Relaxed structures: MnGaGe

In MnGaGe, a fraction x of the Ga atoms was replaced by Al. Every composition used one cell of 12 atoms with 4 of these sites, and the atoms and the lattice relaxed.

MnGaGe (P4/nmm), spin-polarized, relaxed in r2SCAN (our DFT code):
{"group": "P4/nmm", "origin": 2, "cell": {"a": 4.014, "c": 5.888}, "sites": [["Ga", "2c", 0.25, 0.25, 0.7029], ["Ge", "2c", 0.25, 0.25, 0.2812], ["Mn", "2a", 0.25, 0.75, 0]]}

MnGaGe (P4/nmm), spin-polarized, relaxed in SOGGA (VASP):
{"group": "P4/nmm", "origin": 2, "cell": {"a": 3.863, "c": 5.734}, "sites": [["Ga", "2c", 0.25, 0.25, 0.707], ["Ge", "2c", 0.25, 0.25, 0.2761], ["Mn", "2a", 0.25, 0.75, 0]]}

MnGaGe (P4/nmm), spin-polarized, relaxed in LDA (VASP):
{"group": "P4/nmm", "origin": 2, "cell": {"a": 3.871, "c": 5.636}, "sites": [["Ga", "2c", 0.25, 0.25, 0.7116], ["Ge", "2c", 0.25, 0.25, 0.2731], ["Mn", "2a", 0.25, 0.75, 0]]}

MnGaGe (P4/nmm), spin-polarized, relaxed in HSE06 (our DFT code):
{"group": "P4/nmm", "origin": 2, "cell": {"a": 4.174, "c": 5.964}, "sites": [["Ga", "2c", 0.25, 0.25, 0.6968], ["Ge", "2c", 0.25, 0.25, 0.2786], ["Mn", "2a", 0.25, 0.75, 0]]}

Mn4AlGa3Ge4 (I4mm), spin-polarized, relaxed in PBEsol (our DFT code):
{"group": "I4mm", "cell": {"a": 5.482, "c": 11.498}, "sites": [["Al", "2a", 0, 0, 0.8908], ["Ga", "2a", 0, 0, 0.401], ["Ga", "4b", 0, 0.5, 0.1037], ["Ge", "2a", 0, 0, 0.1082], ["Ge", "2a", 0, 0, 0.6173], ["Ge", "4b", 0, 0.5, 0.3872], ["Mn", "8c", 0.2446, 0.2446, 0.2502]]}

Mn4AlGa3Ge4 (I4mm), spin-polarized, relaxed in SOGGA (VASP):
{"group": "I4mm", "cell": {"a": 5.459, "c": 11.493}, "sites": [["Al", "2a", 0, 0, 0.8915], ["Ga", "2a", 0, 0, 0.4008], ["Ga", "4b", 0, 0.5, 0.1034], ["Ge", "2a", 0, 0, 0.1086], ["Ge", "2a", 0, 0, 0.6165], ["Ge", "4b", 0, 0.5, 0.3875], ["Mn", "8c", 0.2452, 0.2452, 0.2502]]}

Mn4AlGa3Ge4 (I4mm), spin-polarized, relaxed in HSE06 (our DFT code) (doubtful):
{"group": "I4mm", "cell": {"a": 5.857, "c": 11.993}, "sites": [["Al", "2a", 0, 0, 0.9019], ["Ga", "2a", 0, 0, 0.4017], ["Ga", "4b", 0, 0.5, 0.0982], ["Ge", "2a", 0, 0, 0.1105], ["Ge", "2a", 0, 0, 0.6104], ["Ge", "4b", 0, 0.5, 0.3898], ["Mn", "8c", 0.2498, 0.2498, 0.7499]]}

Mn2AlGaGe2 (Imma), spin-polarized, relaxed in PBEsol (our DFT code):
{"group": "Imma", "cell": {"a": 5.467, "b": 5.481, "c": 11.528}, "sites": [["Al", "4e", 0, 0.25, 0.3921], ["Ga", "4e", 0, 0.25, 0.9001], ["Ge", "4e", 0, 0.25, 0.1167], ["Ge", "4e", 0, 0.25, 0.6096], ["Mn", "8g", 0.25, 0.0083, 0.75]]}

Mn2AlGaGe2 (Imma), spin-polarized, relaxed in SOGGA (VASP):
{"group": "Imma", "cell": {"a": 5.445, "b": 5.456, "c": 11.524}, "sites": [["Al", "4e", 0, 0.25, 0.3927], ["Ga", "4e", 0, 0.25, 0.9002], ["Ge", "4e", 0, 0.25, 0.1161], ["Ge", "4e", 0, 0.25, 0.6097], ["Mn", "8g", 0.25, 0.0077, 0.75]]}

Mn2AlGaGe2 (Imma), spin-polarized, relaxed in LDA (VASP):
{"group": "Imma", "cell": {"a": 5.467, "b": 5.47, "c": 11.321}, "sites": [["Al", "4e", 0, 0.25, 0.6373], ["Ga", "4e", 0, 0.25, 0.1504], ["Ge", "4e", 0, 0.25, 0.3706], ["Ge", "4e", 0, 0.25, 0.8585], ["Mn", "8f", 0.2355, 0, 0]]}

Mn2AlGaGe2 (Imma), spin-polarized, relaxed in HSE06 (our DFT code) (doubtful):
{"group": "Imma", "cell": {"a": 5.812, "b": 5.812, "c": 12.055}, "sites": [["Al", "4e", 0, 0.25, 0.8476], ["Ga", "4e", 0, 0.25, 0.3482], ["Ge", "4e", 0, 0.25, 0.1404], ["Ge", "4e", 0, 0.25, 0.6397], ["Mn", "8f", 0.2492, 0, 0]]}

Mn4Al3GaGe4 (I4mm), spin-polarized, relaxed in PBEsol (our DFT code):
{"group": "I4mm", "cell": {"a": 5.463, "c": 11.569}, "sites": [["Al", "2a", 0, 0, 0.1086], ["Al", "4b", 0, 0.5, 0.3958], ["Ga", "2a", 0, 0, 0.5985], ["Ge", "2a", 0, 0, 0.3822], ["Ge", "2a", 0, 0, 0.8912], ["Ge", "4b", 0, 0.5, 0.1133], ["Mn", "8c", 0.2445, 0.2445, 0.7503]]}

Mn4Al3GaGe4 (I4mm), spin-polarized, relaxed in SOGGA (VASP):
{"group": "I4mm", "cell": {"a": 5.44, "c": 11.572}, "sites": [["Al", "2a", 0, 0, 0.1073], ["Al", "4b", 0, 0.5, 0.3963], ["Ga", "2a", 0, 0, 0.5988], ["Ge", "2a", 0, 0, 0.3831], ["Ge", "2a", 0, 0, 0.8906], ["Ge", "4b", 0, 0.5, 0.1132], ["Mn", "8c", 0.2454, 0.2454, 0.7503]]}

Mn4Al3GaGe4 (I4mm), spin-polarized, relaxed in HSE06 (our DFT code) (doubtful):
{"group": "I4mm", "cell": {"a": 5.774, "c": 12.102}, "sites": [["Al", "2a", 0, 0, 0.0971], ["Al", "4b", 0, 0.5, 0.4025], ["Ga", "2a", 0, 0, 0.598], ["Ge", "2a", 0, 0, 0.3908], ["Ge", "2a", 0, 0, 0.8898], ["Ge", "4b", 0, 0.5, 0.1099], ["Mn", "8c", 0.2494, 0.2494, 0.2499]]}

MnAlGe (P4/nmm), spin-polarized, relaxed in r2SCAN (our DFT code):
{"group": "P4/nmm", "origin": 2, "cell": {"a": 3.858, "c": 5.977}, "sites": [["Al", "2c", 0.25, 0.25, 0.7004], ["Ge", "2c", 0.25, 0.25, 0.2819], ["Mn", "2a", 0.25, 0.75, 0]]}

MnAlGe (P4/nmm), spin-polarized, relaxed in SOGGA (VASP):
{"group": "P4/nmm", "origin": 2, "cell": {"a": 3.832, "c": 5.829}, "sites": [["Al", "2c", 0.25, 0.25, 0.705], ["Ge", "2c", 0.25, 0.25, 0.274], ["Mn", "2a", 0.25, 0.75, 0]]}
